Relaxed structures: ScGaN2

A uniaxial stress strained ScGaN2 along [11-20]. Positive strain is tensile. Indices refer to the conventional cell of the ordered crystal (R-3m). On the cubic axes of the simpler crystal in which Sc and Ga aren't told apart, [11-20] is of the type <110>. The atoms and the rest of the lattice relaxed, so that the only stress is the imposed one.

ScGaN2 (R-3m), relaxed in SCAN+rVV10 (VASP):
{"group": "R-3m", "cell": {"a": 3.107, "c": 14.813}, "sites": [["Ga", "3a", 0, 0, 0], ["N", "6c", 0, 0, 0.2537], ["Sc", "3b", 0, 0, 0.5]]}

ScGaN2 (R-3m), +0.8% uniaxial strain along [11-20], relaxed in r2SCAN (VASP):
{"group": "C2/m", "cell": {"a": 5.383, "b": 3.144, "c": 5.254, "beta": 109.5}, "sites": [["Ga", "2a", 0, 0, 0], ["N", "4i", 0.2482, 0.5, 0.2392], ["Sc", "2d", 0, 0.5, 0.5]]}

ScGaN2 (R-3m), +0.8% uniaxial strain along [11-20], relaxed in PBEsol (Quantum ESPRESSO):
{"group": "C2/m", "cell": {"a": 5.361, "b": 3.13, "c": 5.214, "beta": 109.58}, "sites": [["Ga", "2a", 0, 0, 0], ["N", "4i", 0.2488, 0.5, 0.2412], ["Sc", "2d", 0, 0.5, 0.5]]}

ScGaN2 (R-3m), +0.8% uniaxial strain along [11-20], relaxed in optB86b-vdW (VASP):
{"group": "C2/m", "cell": {"a": 5.391, "b": 3.148, "c": 5.246, "beta": 109.56}, "sites": [["Ga", "2a", 0, 0, 0], ["N", "4i", 0.2487, 0.5, 0.2408], ["Sc", "2d", 0, 0.5, 0.5]]}

ScGaN2 (R-3m), +0.8% uniaxial strain along [11-20], relaxed in SCAN+rVV10 (VASP):
{"group": "C2/m", "cell": {"a": 5.361, "b": 3.132, "c": 5.229, "beta": 109.34}, "sites": [["Ga", "2a", 0, 0, 0], ["N", "4i", 0.2488, 0.5, 0.2391], ["Sc", "2d", 0, 0.5, 0.5]]}

ScGaN2 (R-3m), +1.6% uniaxial strain along [11-20], relaxed in r2SCAN (VASP):
{"group": "C2/m", "cell": {"a": 5.365, "b": 3.169, "c": 5.234, "beta": 109.02}, "sites": [["Ga", "2a", 0, 0, 0], ["N", "4i", 0.2499, 0, 0.7606], ["Sc", "2d", 0, 0.5, 0.5]]}

ScGaN2 (R-3m), +1.6% uniaxial strain along [11-20], relaxed in PBEsol (Quantum ESPRESSO):
{"group": "C2/m", "cell": {"a": 5.344, "b": 3.155, "c": 5.194, "beta": 109.1}, "sites": [["Ga", "2a", 0, 0, 0], ["N", "4i", 0.2494, 0, 0.7586], ["Sc", "2d", 0, 0.5, 0.5]]}

ScGaN2 (R-3m), +1.6% uniaxial strain along [11-20], relaxed in optB86b-vdW (VASP):
{"group": "C2/m", "cell": {"a": 5.373, "b": 3.173, "c": 5.227, "beta": 109.08}, "sites": [["Ga", "2a", 0, 0, 0], ["N", "4i", 0.2494, 0, 0.759], ["Sc", "2d", 0, 0.5, 0.5]]}

ScGaN2 (R-3m), +1.6% uniaxial strain along [11-20], relaxed in SCAN+rVV10 (VASP):
{"group": "C2/m", "cell": {"a": 5.348, "b": 3.157, "c": 5.211, "beta": 108.94}, "sites": [["Ga", "2a", 0, 0, 0], ["N", "4i", 0.2495, 0, 0.7606], ["Sc", "2d", 0, 0.5, 0.5]]}

ScGaN2 (R-3m), +2.4% uniaxial strain along [11-20], relaxed in r2SCAN (VASP):
{"group": "C2/m", "cell": {"a": 5.348, "b": 3.194, "c": 5.216, "beta": 108.53}, "sites": [["Ga", "2a", 0, 0, 0], ["N", "4i", 0.248, 0, 0.7603], ["Sc", "2d", 0, 0.5, 0.5]]}

ScGaN2 (R-3m), +2.4% uniaxial strain along [11-20], relaxed in PBEsol (Quantum ESPRESSO):
{"group": "C2/m", "cell": {"a": 5.328, "b": 3.18, "c": 5.176, "beta": 108.62}, "sites": [["Ga", "2a", 0, 0, 0], ["N", "4i", 0.2475, 0, 0.7584], ["Sc", "2d", 0, 0.5, 0.5]]}

ScGaN2 (R-3m), +2.4% uniaxial strain along [11-20], relaxed in optB86b-vdW (VASP):
{"group": "C2/m", "cell": {"a": 5.357, "b": 3.198, "c": 5.208, "beta": 108.58}, "sites": [["Ga", "2a", 0, 0, 0], ["N", "4i", 0.2475, 0, 0.7587], ["Sc", "2d", 0, 0.5, 0.5]]}

ScGaN2 (R-3m), +2.4% uniaxial strain along [11-20], relaxed in SCAN+rVV10 (VASP):
{"group": "C2/m", "cell": {"a": 5.336, "b": 3.182, "c": 5.196, "beta": 108.61}, "sites": [["Ga", "2a", 0, 0, 0], ["N", "4i", 0.2482, 0, 0.7604], ["Sc", "2d", 0, 0.5, 0.5]]}

ScGaN2 (R-3m), +2.4% uniaxial strain along [11-20], other dimensions held, relaxed in r2SCAN (VASP):
{"group": "C2/m", "cell": {"a": 5.402, "b": 3.194, "c": 5.274, "beta": 109.96}, "sites": [["Ga", "2a", 0, 0, 0], ["N", "4i", 0.2487, 0.5, 0.2396], ["Sc", "2d", 0, 0.5, 0.5]]}

ScGaN2 (R-3m), +2.4% uniaxial strain along [11-20], other dimensions held, relaxed in PBEsol (Quantum ESPRESSO):
{"group": "C2/m", "cell": {"a": 5.379, "b": 3.18, "c": 5.234, "beta": 110.03}, "sites": [["Ga", "2a", 0, 0, 0], ["N", "4i", 0.2492, 0.5, 0.2416], ["Sc", "2d", 0, 0.5, 0.5]]}

ScGaN2 (R-3m), +2.4% uniaxial strain along [11-20], other dimensions held, relaxed in optB86b-vdW (VASP):
{"group": "C2/m", "cell": {"a": 5.409, "b": 3.198, "c": 5.267, "beta": 110.02}, "sites": [["Ga", "2a", 0, 0, 0], ["N", "4i", 0.2491, 0.5, 0.2413], ["Sc", "2d", 0, 0.5, 0.5]]}

ScGaN2 (R-3m), +2.4% uniaxial strain along [11-20], other dimensions held, relaxed in SCAN+rVV10 (VASP):
{"group": "C2/m", "cell": {"a": 5.382, "b": 3.182, "c": 5.253, "beta": 109.97}, "sites": [["Ga", "2a", 0, 0, 0], ["N", "4i", 0.249, 0.5, 0.2396], ["Sc", "2d", 0, 0.5, 0.5]]}
